SrCO3 (Imm2)

SrCO3 was built from BaCO3 (Imm2) by replacing Ba by Sr.

The geometry is from HSE06 (VASP, 520 eV cutoff) under symmetry constraints. Values from r2SCAN (VASP), the machine-learned potential SevenNet-0 and rMS-RPBEl (VASP) follow a separate relaxation.

Computing times, on virtual CPUs of a shared Intel Xeon server
Method | k-points | One run
HSE06 (VASP) | 4×4×4 | 6.5 min on 4 CPUs
r2SCAN (VASP) | 8×8×8 | 2.4 min on 1 CPU
rMS-RPBEl (VASP) | 8×8×8 | 2.4 min on 1 CPU
r2SCAN+D3(BJ) (VASP) | 8×8×8 | 3 min on 1 CPU
DSH (VASP) | 4×4×4 | 7.9 min on 2 CPUs
HSE06+BSE (VASP) | 7×7×7 | 9.6 min on 16 CPUs
SevenNet-0 | n/a | under 1 s on 1 CPU
One run is the wall time to compute the 5-atom cell from scratch, at fixed geometry with those k-points, plus any analysis of its bands, orbitals and charges, which differs between methods. One run of DSH (VASP) leaves out the run for its permittivity. Semilocal runs correct the energies, forces and stresses of HSE06 (VASP) for a coarse k-mesh, and a single run's time leaves them out. The time of a method with +BSE in its name includes its semilocal bands and screening, but not the run whose gap it borrows.

The formation energy's elemental references include diamond-cubic C. rMS-RPBEl is a regularised meta-GGA “made simple”, meant for molecules on metals. rMS-RPBEl typically makes a semiconductor's gap 0.8 eV too narrow. The HSE06 k-mesh is coarse, which can put its gap about 0.05 eV off.

Property | HSE06 | r2SCAN | SevenNet-0 | rMS-RPBEl
Band gap (eV) | 6.31 | 5.10 | n/a | 5.10
Formation energy (eV/atom) | −2.338 | −2.426 | −2.288 | −2.136
Volume per atom (Å³) | 13.88 | 13.72 | 14.35 | 14.70
Harmonic-mean electron mass (m_e) | n/a | 0.599 | n/a | 0.608
Highest TO phonon at Γ (cm⁻¹) | n/a | n/a | 1378 | n/a

In HSE06 the gap is indirect; the valence edge is mainly O p; the conduction edge is mainly O s, Sr d and Sr s. The hybrid DSH in the program VASP disagrees on the band gap, giving 8.81 eV. Excitons were added by the Bethe-Salpeter equation (HSE06+BSE, in VASP), on PBEsol bands moved rigidly to the gap of HSE06. In tests, such excitons' binding energies lay up to 35% above those of published calculations. The ions are held still. In a polar crystal their screening weakens the real binding, at times severalfold if it is well under 1 eV. The equation's k-mesh and limited bands can put its refractive index 5% off, or 10% near the absorption edge. HSE06's gap is often 1 to 3 eV too narrow in a wide-gap crystal, and about 1 eV in a thin film, which puts the excitons too low by as much, and an index up to 15% too high. In HSE06+BSE, the lowest direct exciton's binding energy is 2.82 eV, the lowest bright exciton's energy is 5.89 eV and the mean refractive index at 589 nm is 1.73. The binding energy counts from the smallest direct gap, and that exciton is dark or weak.

A sample of this composition has been made, with a cell that fits Pnma (Biedermann et al., 2017).

At 0 K, PBEsol in the program Quantum ESPRESSO finds no imaginary vibration at the zone centre, though local-orbital vdW-DF-C09 in the program SIESTA finds it unstable against strain.

data_SrCO3
_symmetry_space_group_name_H-M 'Imm2'
_symmetry_Int_Tables_number 44
_cell_length_a 3.849
_cell_length_b 6.919
_cell_length_c 5.213
_cell_angle_alpha 90
_cell_angle_beta 90
_cell_angle_gamma 90
loop_
_atom_site_label
_atom_site_fract_x
_atom_site_fract_y
_atom_site_fract_z
C1 0.5 0 0.4408
O1 0 0.5 0.1856
O2 0 0.3416 0.8098
Sr1 0 0 0.996